Relaxed structures: InGaP2

In InGaP2, one In atom in 8 was replaced by Cd or Hg. All runs used one cell of 32 atoms, in which the atoms and the lattice relaxed.

InGaP2 (R-3m), relaxed in r2SCAN (our DFT code):
{"group": "R-3m", "cell": {"a": 3.997, "c": 40.106}, "sites": [["Ga", "6c", 0, 0, 0.2853], ["In", "6c", 0, 0, 0.2197], ["P", "6c", 0, 0, 0.0276], ["P", "6c", 0, 0, 0.4727]]}

InGaP2 (R-3m), relaxed in PBEsol (our DFT code):
{"group": "R-3m", "cell": {"a": 3.983, "c": 39.867}, "sites": [["Ga", "6c", 0, 0, 0.2859], ["In", "6c", 0, 0, 0.2201], ["P", "6c", 0, 0, 0.0278], ["P", "6c", 0, 0, 0.4726]]}

InGaP2 (R-3m), relaxed in r2SCAN-L (VASP):
{"group": "R-3m", "cell": {"a": 3.999, "c": 40.18}, "sites": [["Ga", "6c", 0, 0, 0.2854], ["In", "6c", 0, 0, 0.2197], ["P", "6c", 0, 0, 0.0275], ["P", "6c", 0, 0, 0.4728]]}

InGaP2 (R-3m), relaxed in r2SCAN+D3(BJ) (our DFT code):
{"group": "R-3m", "cell": {"a": 3.975, "c": 39.942}, "sites": [["Ga", "6c", 0, 0, 0.2854], ["In", "6c", 0, 0, 0.2198], ["P", "6c", 0, 0, 0.0276], ["P", "6c", 0, 0, 0.4727]]}

Cd substituting for In in InGaP2 (R-3m), 1 in 8, spin-polarized, relaxed in r2SCAN (our DFT code):
{"group": "R3m", "cell": {"a": 7.948, "c": 40.343}, "sites": [["Cd", "3a", 0, 0, 0.7789], ["Ga", "3a", 0, 0, 0.2857], ["Ga", "3a", 0, 0, 0.7156], ["Ga", "9b", 0.0004, 0.5002, 0.2856], ["Ga", "9b", 0.1673, 0.3347, 0.0477], ["In", "3a", 0, 0, 0.2208], ["In", "9b", 0.0029, 0.5014, 0.78], ["In", "9b", 0.1668, 0.3336, 0.5535], ["P", "3a", 0, 0, 0.0275], ["P", "3a", 0, 0, 0.4727], ["P", "3a", 0, 0, 0.5266], ["P", "3a", 0, 0, 0.9726], ["P", "9b", 0.001, 0.5005, 0.9725], ["P", "9b", 0.0031, 0.5015, 0.4733], ["P", "9b", 0.1674, 0.3347, 0.3607], ["P", "9b", 0.1675, 0.3351, 0.86]]}

Cd substituting for In in InGaP2 (R-3m), 1 in 8, spin-polarized, relaxed in PBEsol (our DFT code):
{"group": "R3m", "cell": {"a": 7.91, "c": 40.162}, "sites": [["Cd", "3a", 0, 0, 0.7791], ["Ga", "3a", 0, 0, 0.2857], ["Ga", "3a", 0, 0, 0.7159], ["Ga", "9b", 0.0004, 0.5002, 0.2856], ["Ga", "9b", 0.1674, 0.3347, 0.0477], ["In", "3a", 0, 0, 0.2209], ["In", "9b", 0.0033, 0.5016, 0.7799], ["In", "9b", 0.1669, 0.3337, 0.5535], ["P", "3a", 0, 0, 0.0277], ["P", "3a", 0, 0, 0.4725], ["P", "3a", 0, 0, 0.5267], ["P", "3a", 0, 0, 0.9725], ["P", "9b", 0.0009, 0.5005, 0.9724], ["P", "9b", 0.0042, 0.5021, 0.473], ["P", "9b", 0.1675, 0.3351, 0.3608], ["P", "9b", 0.1675, 0.3351, 0.86]]}

Cd substituting for In in InGaP2 (R-3m), 1 in 8, spin-polarized, relaxed in r2SCAN+D3(BJ) (our DFT code):
{"group": "R3m", "cell": {"a": 7.902, "c": 40.185}, "sites": [["Cd", "3a", 0, 0, 0.7787], ["Ga", "3a", 0, 0, 0.2857], ["Ga", "3a", 0, 0, 0.7156], ["Ga", "9b", 0.0004, 0.5002, 0.2856], ["Ga", "9b", 0.1673, 0.3346, 0.0477], ["In", "3a", 0, 0, 0.221], ["In", "9b", 0.003, 0.5015, 0.7798], ["In", "9b", 0.1668, 0.3336, 0.5536], ["P", "3a", 0, 0, 0.0276], ["P", "3a", 0, 0, 0.4727], ["P", "3a", 0, 0, 0.5266], ["P", "3a", 0, 0, 0.9725], ["P", "9b", 0.001, 0.5005, 0.9725], ["P", "9b", 0.0034, 0.5017, 0.4733], ["P", "9b", 0.1674, 0.3348, 0.3607], ["P", "9b", 0.1675, 0.3351, 0.86]]}

Hg substituting for In in InGaP2 (R-3m), 1 in 8, spin-polarized, relaxed in r2SCAN (our DFT code):
{"group": "R3m", "cell": {"a": 7.946, "c": 40.322}, "sites": [["Ga", "3a", 0, 0, 0.2856], ["Ga", "3a", 0, 0, 0.7142], ["Ga", "9b", 0.0001, 0.5001, 0.2857], ["Ga", "9b", 0.1669, 0.3337, 0.0482], ["Hg", "3a", 0, 0, 0.7762], ["In", "3a", 0, 0, 0.2206], ["In", "9b", 0.0032, 0.5016, 0.7804], ["In", "9b", 0.1668, 0.3336, 0.5535], ["P", "3a", 0, 0, 0.0277], ["P", "3a", 0, 0, 0.4729], ["P", "3a", 0, 0, 0.5268], ["P", "3a", 0, 0, 0.9727], ["P", "9b", 0.0009, 0.5005, 0.9726], ["P", "9b", 0.0063, 0.5032, 0.4733], ["P", "9b", 0.1667, 0.3333, 0.3608], ["P", "9b", 0.1672, 0.3344, 0.86]]}

Hg substituting for In in InGaP2 (R-3m), 1 in 8, spin-polarized, relaxed in PBEsol (our DFT code):
{"group": "R3m", "cell": {"a": 7.91, "c": 40.137}, "sites": [["Ga", "3a", 0, 0, 0.2853], ["Ga", "3a", 0, 0, 0.7143], ["Ga", "9b", 0.0005, 0.5003, 0.2852], ["Ga", "9b", 0.1668, 0.3335, 0.0477], ["Hg", "3a", 0, 0, 0.223], ["In", "3a", 0, 0, 0.7793], ["In", "9b", 0.0004, 0.5002, 0.7798], ["In", "9b", 0.1684, 0.3368, 0.553], ["P", "3a", 0, 0, 0.0274], ["P", "3a", 0, 0, 0.4731], ["P", "3a", 0, 0, 0.5273], ["P", "3a", 0, 0, 0.9722], ["P", "9b", 0.0004, 0.5002, 0.9724], ["P", "9b", 0.0011, 0.5006, 0.4733], ["P", "9b", 0.1671, 0.3341, 0.3609], ["P", "9b", 0.1701, 0.3403, 0.8604]]}

Hg substituting for In in InGaP2 (R-3m), 1 in 8, spin-polarized, relaxed in r2SCAN+D3(BJ) (our DFT code):
{"group": "R3m", "cell": {"a": 7.9, "c": 40.164}, "sites": [["Ga", "3a", 0, 0, 0.2856], ["Ga", "3a", 0, 0, 0.7142], ["Ga", "9b", 0.0001, 0.5001, 0.2857], ["Ga", "9b", 0.1669, 0.3337, 0.0482], ["Hg", "3a", 0, 0, 0.7762], ["In", "3a", 0, 0, 0.2207], ["In", "9b", 0.0033, 0.5016, 0.7803], ["In", "9b", 0.1668, 0.3336, 0.5537], ["P", "3a", 0, 0, 0.0277], ["P", "3a", 0, 0, 0.4729], ["P", "3a", 0, 0, 0.5268], ["P", "3a", 0, 0, 0.9727], ["P", "9b", 0, 0.5, 0.0275], ["P", "9b", 0.0009, 0.5005, 0.9725], ["P", "9b", 0.0065, 0.5033, 0.4732], ["P", "9b", 0.1672, 0.3344, 0.86]]}
